Relaxed structures: Ta4Nb4AsP7

In Ta4Nb4AsP7, one Ta atom in 8 (site 2 of 4) was replaced by Zr, Mo or Hf. All runs used one cell of 32 atoms, in which the atoms and the lattice relaxed.

Ta4Nb4AsP7 (Cm), relaxed in r2SCAN:
{"group": "Cm", "cell": {"a": 15.229, "b": 3.353, "c": 11.941, "beta": 122.62}, "sites": [["As", "2a", 0.4792, 0.5, 0.0617], ["Nb", "2a", 0.1245, 0, 0.6248], ["Nb", "2a", 0.3711, 0, 0.8685], ["Nb", "2a", 0.3757, 0.5, 0.376], ["Nb", "2a", 0.4374, 0.5, 0.6871], ["P", "2a", 0.0421, 0.5, 0.8755], ["P", "2a", 0.0423, 0, 0.3759], ["P", "2a", 0.2277, 0.5, 0.8114], ["P", "2a", 0.2303, 0, 0.3131], ["P", "2a", 0.2905, 0, 0.6214], ["P", "2a", 0.2927, 0.5, 0.1251], ["P", "2a", 0.4794, 0, 0.5628], ["Ta", "2a", 0.1298, 0.5, 0.1271], ["Ta", "2a", 0.1866, 0.5, 0.4357], ["Ta", "2a", 0.1878, 0, 0.9381], ["Ta", "2a", 0.4372, 0, 0.1918]]}

Ta4Nb4AsP7 (Cm), relaxed in PBEsol:
{"group": "Cm", "cell": {"a": 15.089, "b": 3.337, "c": 11.805, "beta": 122.33}, "sites": [["As", "2a", 0.4791, 0.5, 0.061], ["Nb", "2a", 0.1245, 0, 0.625], ["Nb", "2a", 0.371, 0, 0.8685], ["Nb", "2a", 0.3757, 0.5, 0.3764], ["Nb", "2a", 0.4373, 0.5, 0.6873], ["P", "2a", 0.0418, 0.5, 0.8749], ["P", "2a", 0.0423, 0, 0.376], ["P", "2a", 0.2278, 0.5, 0.8109], ["P", "2a", 0.2307, 0, 0.3132], ["P", "2a", 0.2908, 0, 0.6214], ["P", "2a", 0.2928, 0.5, 0.1251], ["P", "2a", 0.4796, 0, 0.5627], ["Ta", "2a", 0.1297, 0.5, 0.1272], ["Ta", "2a", 0.1866, 0.5, 0.436], ["Ta", "2a", 0.1877, 0, 0.9381], ["Ta", "2a", 0.4372, 0, 0.192]]}

Ta4Nb4AsP7 (Cm), relaxed in HSE06:
{"group": "Cm", "cell": {"a": 15.144, "b": 3.34, "c": 11.868, "beta": 122.53}, "sites": [["As", "2a", 0.4788, 0.5, 0.061], ["Nb", "2a", 0.1245, 0, 0.6248], ["Nb", "2a", 0.3711, 0, 0.8684], ["Nb", "2a", 0.3759, 0.5, 0.3764], ["Nb", "2a", 0.4373, 0.5, 0.687], ["P", "2a", 0.0416, 0.5, 0.8748], ["P", "2a", 0.0423, 0, 0.3763], ["P", "2a", 0.2278, 0.5, 0.8109], ["P", "2a", 0.2308, 0, 0.3134], ["P", "2a", 0.2909, 0, 0.6219], ["P", "2a", 0.2927, 0.5, 0.1253], ["P", "2a", 0.4796, 0, 0.5629], ["Ta", "2a", 0.1296, 0.5, 0.127], ["Ta", "2a", 0.1868, 0.5, 0.436], ["Ta", "2a", 0.1878, 0, 0.9379], ["Ta", "2a", 0.4373, 0, 0.1918]]}

Ta4Nb4AsP7 (Cm), relaxed in HISS:
{"group": "Cm", "cell": {"a": 15.107, "b": 3.328, "c": 11.845, "beta": 122.58}, "sites": [["As", "2a", 0.4788, 0.5, 0.0611], ["Nb", "2a", 0.1245, 0, 0.6248], ["Nb", "2a", 0.3712, 0, 0.8685], ["Nb", "2a", 0.3759, 0.5, 0.3764], ["Nb", "2a", 0.4374, 0.5, 0.687], ["P", "2a", 0.0417, 0.5, 0.8749], ["P", "2a", 0.0422, 0, 0.3762], ["P", "2a", 0.2278, 0.5, 0.811], ["P", "2a", 0.2307, 0, 0.3134], ["P", "2a", 0.2908, 0, 0.6219], ["P", "2a", 0.2927, 0.5, 0.1254], ["P", "2a", 0.4795, 0, 0.5629], ["Ta", "2a", 0.1295, 0.5, 0.1269], ["Ta", "2a", 0.1868, 0.5, 0.4359], ["Ta", "2a", 0.1878, 0, 0.9378], ["Ta", "2a", 0.4373, 0, 0.1917]]}

Zr substituting for Ta (site 2 of 4) in Ta4Nb4AsP7 (Cm), 1 in 8, relaxed in r2SCAN:
32
Lattice="-0.0001 -6.7142 0.0002 7.6497 -1.6784 -0.0127 1.1835 1.6783 10.1072" pbc="T T T"
As 6.9 -5.01 0.598
As 6.896 -1.704 0.597
Zr 1.149 -5.037 1.279
P 3.7 -5.037 1.262
Ta 1.153 -1.678 1.294
P 3.654 -1.678 1.255
Ta 5.448 -6.716 1.928
Ta 5.442 -3.355 1.932
P 1.504 -3.328 3.204
P 1.504 -0.029 3.204
Nb 3.326 -5.036 3.801
P 5.871 -5.042 3.788
Nb 3.323 -1.678 3.813
P 5.871 -1.673 3.792
Ta 7.689 -6.715 4.406
Ta 7.686 -3.356 4.409
P 3.705 -3.357 5.681
P 3.704 0 5.685
Nb 5.52 -5.035 6.301
P 8.082 -5.037 6.275
Nb 5.518 -1.68 6.303
P 8.079 -1.677 6.273
Nb 2.257 -5.037 6.931
Nb 2.258 -1.677 6.935
P 5.884 -3.358 8.19
P 5.889 0.001 8.184
Nb 7.715 -5.035 8.761
P 2.636 -3.358 8.798
Nb 7.698 -1.68 8.757
P 2.632 0 8.854
Ta 4.47 -5.049 9.463
Ta 4.466 -1.665 9.461

Zr substituting for Ta (site 2 of 4) in Ta4Nb4AsP7 (Cm), 1 in 8, relaxed in PBEsol:
32
Lattice="-0.0001 -6.6808 0.0001 7.574 -1.6701 0.0185 1.2129 1.67 10.0257" pbc="T T T"
As 6.839 -4.988 0.614
As 6.835 -1.692 0.613
Zr 1.139 -5.011 1.276
P 3.667 -5.011 1.264
Ta 1.142 -1.67 1.291
P 3.625 -1.67 1.26
Ta 5.398 -6.684 1.935
Ta 5.394 -3.338 1.941
P 1.508 -3.316 3.18
P 1.508 -0.025 3.18
Nb 3.305 -5.011 3.784
P 5.827 -5.017 3.78
Nb 3.304 -1.67 3.795
P 5.829 -1.664 3.784
Ta 7.63 -6.681 4.403
Ta 7.625 -3.34 4.406
P 3.693 -3.341 5.647
P 3.693 0 5.65
Nb 5.49 -5.01 6.272
P 8.032 -5.012 6.254
Nb 5.488 -1.671 6.274
P 8.029 -1.669 6.251
Nb 2.26 -5.013 6.883
Nb 2.261 -1.668 6.887
P 5.863 -3.341 8.139
P 5.868 0.001 8.133
Nb 7.672 -5.01 8.719
P 2.645 -3.341 8.734
Nb 7.657 -1.671 8.713
P 2.639 0 8.784
Ta 4.461 -5.022 9.402
Ta 4.458 -1.659 9.4

Zr substituting for Ta (site 2 of 4) in Ta4Nb4AsP7 (Cm), 1 in 8, relaxed in HSE06:
32
Lattice="0.0001 -6.6879 0.0001 7.6057 -1.672 -0.007 1.1841 1.6718 10.0533" pbc="T T T"
As 6.861 -4.992 0.593
As 6.857 -1.696 0.592
Zr 1.141 -5.017 1.273
P 3.676 -5.017 1.261
Ta 1.145 -1.671 1.286
P 3.634 -1.671 1.254
Ta 5.419 -6.69 1.922
Ta 5.413 -3.342 1.926
P 1.503 -3.317 3.188
P 1.504 -0.027 3.188
Nb 3.309 -5.017 3.786
P 5.837 -5.022 3.776
Nb 3.306 -1.671 3.798
P 5.838 -1.667 3.78
Ta 7.648 -6.689 4.389
Ta 7.646 -3.343 4.392
P 3.688 -3.344 5.654
P 3.688 0 5.659
P 8.039 -1.67 6.248
Nb 5.492 -5.015 6.272
P 8.044 -5.018 6.25
Nb 5.491 -1.673 6.274
Nb 2.249 -5.017 6.894
Nb 2.249 -1.671 6.898
P 5.86 -3.345 8.145
P 5.865 0.001 8.139
Nb 7.676 -5.015 8.719
Nb 7.659 -1.673 8.715
P 2.622 -3.344 8.75
P 2.619 0 8.8
Ta 4.451 -5.03 9.414
Ta 4.447 -1.659 9.412

Zr substituting for Ta (site 2 of 4) in Ta4Nb4AsP7 (Cm), 1 in 8, relaxed in HISS:
32
Lattice="0.0001 -6.6667 0.0001 7.588 -1.6668 -0.0139 1.1722 1.6665 10.0249" pbc="T T T"
As 6.844 -4.975 0.587
As 6.839 -1.692 0.586
P 3.624 -1.666 1.248
Zr 1.138 -5.001 1.268
P 3.667 -5.001 1.255
Ta 1.142 -1.666 1.28
Ta 5.406 -6.669 1.911
Ta 5.4 -3.332 1.914
P 1.496 -3.304 3.179
P 1.496 -0.029 3.179
Nb 3.299 -5.001 3.773
P 5.82 -5.006 3.76
Nb 3.296 -1.666 3.785
P 5.821 -1.661 3.765
Ta 7.626 -6.668 4.368
Ta 7.624 -3.333 4.372
P 3.674 -3.334 5.636
P 3.673 0 5.64
Nb 5.474 -4.999 6.249
P 8.019 -5.002 6.226
P 8.014 -1.665 6.224
Nb 5.472 -1.668 6.251
Nb 2.238 -5.002 6.873
Nb 2.239 -1.665 6.877
P 5.838 -3.334 8.119
P 5.843 0 8.113
Nb 7.651 -4.999 8.689
P 2.607 -3.334 8.724
Nb 7.634 -1.668 8.685
P 2.605 0 8.774
Ta 4.433 -5.014 9.384
Ta 4.429 -1.653 9.382

Mo substituting for Ta (site 2 of 4) in Ta4Nb4AsP7 (Cm), 1 in 8, relaxed in r2SCAN:
32
Lattice="0 -6.7059 -0.0002 7.5918 -1.6764 -0.0003 1.1909 1.6768 10.03" pbc="T T T"
As 6.903 -5.045 0.629
As 6.905 -1.66 0.631
P 3.647 -1.68 1.25
Mo 1.171 -5.029 1.278
P 3.631 -5.026 1.25
Ta 1.16 -1.677 1.273
Ta 5.403 -6.704 1.92
Ta 5.412 -3.354 1.928
P 1.487 -3.366 3.118
P 1.487 0.013 3.118
Nb 3.285 -5.029 3.764
P 5.821 -5.032 3.771
Nb 3.293 -1.677 3.755
P 5.824 -1.674 3.77
Ta 7.641 -6.705 4.367
Ta 7.631 -3.354 4.362
P 3.672 -3.353 5.642
P 3.671 0.001 5.64
P 8.022 -5.027 6.231
P 8.022 -1.678 6.231
Nb 5.482 -5.031 6.27
Nb 5.482 -1.674 6.268
Nb 2.238 -5.028 6.899
Nb 2.239 -1.678 6.899
P 5.864 -3.352 8.137
P 5.858 0 8.143
Nb 7.668 -5.03 8.715
Nb 7.684 -1.675 8.717
P 2.632 -3.354 8.799
P 2.636 0.001 8.782
Ta 4.437 -5.015 9.415
Ta 4.437 -1.69 9.414

Mo substituting for Ta (site 2 of 4) in Ta4Nb4AsP7 (Cm), 1 in 8, relaxed in PBEsol:
32
Lattice="0.0001 -6.6738 -0.0003 7.5221 -1.6686 0.024 1.2121 1.6689 9.9501" pbc="T T T"
As 6.846 -5.022 0.64
As 6.847 -1.652 0.641
Mo 1.162 -5.005 1.272
P 3.605 -5.003 1.252
Ta 1.153 -1.669 1.266
P 3.624 -1.671 1.25
Ta 5.36 -6.672 1.925
Ta 5.369 -3.338 1.93
P 1.488 -3.35 3.096
P 1.488 0.013 3.096
Nb 3.265 -5.005 3.747
Nb 3.272 -1.669 3.739
P 5.779 -5.007 3.76
P 5.782 -1.667 3.758
Ta 7.581 -6.673 4.356
Ta 7.573 -3.338 4.353
P 3.659 -3.337 5.606
P 3.657 0 5.604
Nb 5.449 -5.007 6.239
P 7.972 -5.004 6.204
Nb 5.45 -1.666 6.236
P 7.972 -1.67 6.204
Nb 2.237 -5.003 6.85
Nb 2.237 -1.67 6.85
P 5.839 -3.336 8.084
P 5.833 0 8.09
Nb 7.622 -5.006 8.668
P 2.632 -3.338 8.729
Nb 7.637 -1.667 8.671
P 2.64 0.001 8.709
Ta 4.423 -4.992 9.352
Ta 4.423 -1.681 9.351

Mo substituting for Ta (site 2 of 4) in Ta4Nb4AsP7 (Cm), 1 in 8, relaxed in HSE06:
32
Lattice="0 -6.6842 -0.0002 7.5437 -1.6711 0.0087 1.1953 1.6714 9.9717" pbc="T T T"
As 6.863 -5.032 0.629
As 6.865 -1.652 0.63
P 3.605 -5.01 1.25
P 3.626 -1.675 1.249
Mo 1.162 -5.012 1.27
Ta 1.152 -1.672 1.265
Ta 5.37 -6.682 1.916
Ta 5.381 -3.344 1.923
P 1.486 -3.358 3.1
P 1.486 0.016 3.099
Nb 3.268 -5.013 3.749
Nb 3.276 -1.671 3.738
P 5.785 -5.015 3.76
P 5.788 -1.67 3.757
Ta 7.588 -3.343 4.348
Ta 7.597 -6.683 4.353
P 3.656 -3.342 5.613
P 3.655 0 5.611
Nb 5.454 -5.015 6.241
P 7.98 -5.011 6.208
Nb 5.454 -1.669 6.238
P 7.981 -1.673 6.207
Nb 2.23 -5.011 6.861
Nb 2.231 -1.673 6.861
P 5.842 -3.341 8.091
P 5.835 0 8.097
Nb 7.63 -5.014 8.673
P 2.621 -3.343 8.747
Nb 7.647 -1.669 8.675
P 2.627 0.001 8.726
Ta 4.419 -4.998 9.363
Ta 4.419 -1.685 9.362

Mo substituting for Ta (site 2 of 4) in Ta4Nb4AsP7 (Cm), 1 in 8, relaxed in HISS:
32
Lattice="0 -6.662 -0.0001 7.5241 -1.6655 0.0026 1.1841 1.6657 9.9423" pbc="T T T"
As 6.845 -5.016 0.624
As 6.846 -1.645 0.625
P 3.593 -4.993 1.243
P 3.614 -1.669 1.242
Mo 1.158 -4.996 1.266
Ta 1.147 -1.666 1.26
Ta 5.355 -6.66 1.905
Ta 5.366 -3.333 1.912
P 1.478 -3.348 3.088
P 1.479 0.017 3.088
Nb 3.257 -4.996 3.735
P 5.767 -4.998 3.744
Nb 3.266 -1.666 3.724
P 5.77 -1.664 3.741
Ta 7.575 -6.661 4.334
Ta 7.565 -3.332 4.328
P 3.641 -3.331 5.595
P 3.64 0 5.593
Nb 5.435 -4.998 6.218
P 7.954 -4.994 6.184
Nb 5.436 -1.664 6.215
P 7.955 -1.668 6.184
Nb 2.219 -4.995 6.84
Nb 2.22 -1.667 6.84
P 5.82 -3.331 8.064
P 5.813 0 8.071
Nb 7.603 -4.998 8.642
Nb 7.621 -1.664 8.645
P 2.606 -3.332 8.722
P 2.613 0.001 8.701
Ta 4.4 -4.981 9.333
Ta 4.401 -1.68 9.332

Hf substituting for Ta (site 2 of 4) in Ta4Nb4AsP7 (Cm), 1 in 8, relaxed in r2SCAN:
32
Lattice="-0.0001 -6.7091 0.0001 7.6436 -1.6772 -0.0113 1.1844 1.6771 10.0985" pbc="T T T"
As 6.903 -5.011 0.601
As 6.899 -1.698 0.601
Hf 1.151 -5.033 1.281
P 3.687 -5.033 1.264
Ta 1.157 -1.677 1.289
P 3.655 -1.676 1.254
Ta 5.446 -6.71 1.927
Ta 5.44 -3.354 1.928
P 1.503 -3.331 3.192
P 1.503 -0.023 3.192
Nb 3.324 -5.032 3.799
P 5.866 -5.036 3.786
Nb 3.319 -1.677 3.807
P 5.866 -1.673 3.789
Ta 7.684 -6.71 4.398
Ta 7.683 -3.354 4.402
P 3.701 -3.354 5.678
P 3.7 0 5.681
Nb 5.515 -5.031 6.297
P 8.077 -5.034 6.269
Nb 5.515 -1.679 6.298
P 8.074 -1.675 6.268
Nb 2.256 -5.032 6.928
Nb 2.256 -1.677 6.931
P 5.88 -3.355 8.185
P 5.885 0 8.179
Nb 7.709 -5.031 8.755
P 2.63 -3.355 8.805
Nb 7.695 -1.678 8.754
P 2.632 0 8.844
Ta 4.465 -5.045 9.457
Ta 4.463 -1.664 9.456

Hf substituting for Ta (site 2 of 4) in Ta4Nb4AsP7 (Cm), 1 in 8, relaxed in PBEsol:
32
Lattice="0 -6.6764 0.0001 7.5691 -1.6691 0.0196 1.2136 1.6689 10.0185" pbc="T T T"
As 6.841 -4.989 0.616
As 6.838 -1.687 0.616
Hf 1.14 -5.008 1.278
P 3.656 -5.008 1.266
Ta 1.145 -1.669 1.287
P 3.627 -1.668 1.259
Ta 5.397 -6.678 1.934
Ta 5.393 -3.337 1.937
P 1.507 -3.318 3.17
P 1.508 -0.02 3.17
Nb 3.303 -5.008 3.783
P 5.824 -5.012 3.778
Nb 3.3 -1.669 3.791
P 5.824 -1.665 3.781
Ta 7.626 -6.677 4.397
Ta 7.623 -3.338 4.4
P 3.691 -3.338 5.644
P 3.69 0 5.647
P 8.027 -5.009 6.249
P 8.025 -1.668 6.247
Nb 5.486 -5.006 6.269
Nb 5.485 -1.67 6.27
Nb 2.259 -5.008 6.882
Nb 2.259 -1.668 6.884
P 5.86 -3.339 8.135
P 5.864 0 8.129
Nb 7.666 -5.007 8.713
P 2.64 -3.339 8.74
Nb 7.654 -1.67 8.711
P 2.639 0 8.776
Ta 4.457 -5.018 9.397
Ta 4.455 -1.658 9.396

Hf substituting for Ta (site 2 of 4) in Ta4Nb4AsP7 (Cm), 1 in 8, relaxed in HSE06:
32
Lattice="0.0001 -6.6839 0.0001 7.6023 -1.6711 -0.0061 1.1848 1.6708 10.0482" pbc="T T T"
As 6.863 -4.991 0.594
As 6.859 -1.692 0.594
Hf 1.142 -5.014 1.275
P 3.669 -5.014 1.263
Ta 1.148 -1.67 1.282
P 3.636 -1.67 1.254
Ta 5.419 -6.685 1.922
Ta 5.412 -3.341 1.923
P 1.503 -3.317 3.181
P 1.504 -0.024 3.181
Nb 3.308 -5.014 3.786
P 5.835 -5.018 3.775
Nb 3.304 -1.67 3.795
P 5.835 -1.666 3.778
Ta 7.645 -6.685 4.384
Ta 7.645 -3.341 4.388
P 3.686 -3.342 5.653
P 3.686 0 5.656
P 8.04 -5.015 6.246
P 8.036 -1.669 6.245
Nb 5.49 -5.012 6.27
Nb 5.489 -1.672 6.271
Nb 2.248 -5.014 6.893
Nb 2.248 -1.67 6.896
P 5.857 -3.342 8.143
P 5.862 0 8.136
Nb 7.672 -5.012 8.715
Nb 7.658 -1.672 8.714
P 2.618 -3.342 8.755
P 2.619 0 8.794
Ta 4.448 -5.027 9.411
Ta 4.445 -1.657 9.409

Hf substituting for Ta (site 2 of 4) in Ta4Nb4AsP7 (Cm), 1 in 8, relaxed in HISS:
32
Lattice="0.0001 -6.6624 0.0001 7.5839 -1.6658 -0.0128 1.173 1.6654 10.0189" pbc="T T T"
As 6.845 -4.975 0.588
As 6.841 -1.688 0.588
P 3.626 -1.665 1.247
Hf 1.138 -4.998 1.27
P 3.658 -4.998 1.257
Ta 1.145 -1.665 1.276
Ta 5.405 -6.664 1.91
Ta 5.398 -3.331 1.911
P 1.495 -3.306 3.171
P 1.496 -0.025 3.171
Nb 3.298 -4.998 3.772
P 5.817 -5.002 3.759
Nb 3.293 -1.665 3.781
P 5.817 -1.661 3.763
Ta 7.623 -6.664 4.363
Ta 7.622 -3.33 4.367
P 3.672 -3.331 5.634
P 3.671 0 5.638
Nb 5.471 -4.996 6.247
P 8.015 -4.999 6.222
Nb 5.47 -1.667 6.248
P 8.01 -1.664 6.221
Nb 2.237 -4.998 6.871
Nb 2.237 -1.665 6.875
P 5.835 -3.331 8.116
P 5.84 0 8.109
Nb 7.647 -4.996 8.685
P 2.603 -3.332 8.729
Nb 7.632 -1.667 8.684
P 2.605 0 8.768
Ta 4.43 -5.011 9.38
Ta 4.427 -1.652 9.378
